Relaxed structures: ZnCO3

Hydrostatic pressure was applied to ZnCO3. The atoms and the lattice relaxed at each pressure.

ZnCO3 (R-3c), at 2.5 GPa, relaxed in PBEsol (Quantum ESPRESSO):
{"group": "R-3c", "cell": {"a": 4.64, "c": 14.728}, "sites": [["C", "6a", 0, 0, 0.25], ["O", "18e", 0, 0.2777, 0.25], ["Zn", "6b", 0, 0, 0]]}

ZnCO3 (R-3c), at 2.5 GPa, relaxed in PBE (GPAW):
{"group": "R-3c", "cell": {"a": 4.689, "c": 15.071}, "sites": [["C", "6a", 0, 0, 0.25], ["O", "18e", 0, 0.2759, 0.75], ["Zn", "6b", 0, 0, 0]]}

ZnCO3 (R-3c), at 5 GPa, relaxed in PBEsol (Quantum ESPRESSO):
{"group": "R-3c", "cell": {"a": 4.624, "c": 14.571}, "sites": [["C", "6a", 0, 0, 0.25], ["O", "18e", 0, 0.2783, 0.25], ["Zn", "6b", 0, 0, 0]]}

ZnCO3 (R-3c), at 5 GPa, relaxed in PBE (GPAW):
{"group": "R-3c", "cell": {"a": 4.67, "c": 14.902}, "sites": [["C", "6a", 0, 0, 0.25], ["O", "18e", 0, 0.2766, 0.25], ["Zn", "6b", 0, 0, 0]]}

ZnCO3 (R-3c), at 10 GPa, relaxed in PBEsol (Quantum ESPRESSO):
{"group": "R-3c", "cell": {"a": 4.596, "c": 14.293}, "sites": [["C", "6a", 0, 0, 0.25], ["O", "18e", 0, 0.2793, 0.75], ["Zn", "6b", 0, 0, 0]]}

ZnCO3 (R-3c), at 10 GPa, relaxed in PBE (GPAW):
{"group": "R-3c", "cell": {"a": 4.637, "c": 14.601}, "sites": [["C", "6a", 0, 0, 0.25], ["O", "18e", 0, 0.2778, 0.25], ["Zn", "6b", 0, 0, 0]]}
